Relaxed structures: In2SeS

In In2SeS, one S atom in 7 was replaced by As or I. All runs used one cell of 28 atoms, in which the atoms and the lattice relaxed.

As substituting for S in In2SeS (R3m), 1 in 7, relaxed in PBE+D3(BJ) (VASP):
{"group": "R3", "cell": {"a": 10.564, "c": 24.187}, "sites": [["As", "3a", 0, 0, 0.4647], ["In", "3a", 0, 0, 0.8566], ["In", "3a", 0, 0, 0.9719], ["In", "9b", 0.0486, 0.2368, 0.5178], ["In", "9b", 0.0494, 0.2415, 0.6345], ["In", "9b", 0.1407, 0.7116, 0.8543], ["In", "9b", 0.1415, 0.7136, 0.9697], ["S", "9b", 0.0435, 0.2341, 0.1421], ["S", "9b", 0.1443, 0.7102, 0.4753], ["Se", "3a", 0, 0, 0.6866], ["Se", "9b", 0.0468, 0.2375, 0.3565], ["Se", "9b", 0.1416, 0.7146, 0.6911]]}

I substituting for S in In2SeS (R3m), 1 in 7, relaxed in PBE+D3(BJ) (VASP):
{"group": "R3", "cell": {"a": 10.643, "c": 24.655}, "sites": [["I", "3a", 0, 0, 0.9565], ["In", "3a", 0, 0, 0.4602], ["In", "3a", 0, 0, 0.5749], ["In", "9b", 0.0425, 0.8055, 0.2426], ["In", "9b", 0.0469, 0.8081, 0.1285], ["In", "9b", 0.1143, 0.3912, 0.5692], ["In", "9b", 0.1424, 0.4238, 0.4565], ["S", "9b", 0.0448, 0.8105, 0.622], ["S", "9b", 0.1417, 0.4325, 0.9545], ["Se", "3a", 0, 0, 0.741], ["Se", "9b", 0.0418, 0.8071, 0.406], ["Se", "9b", 0.1442, 0.4313, 0.7418]]}
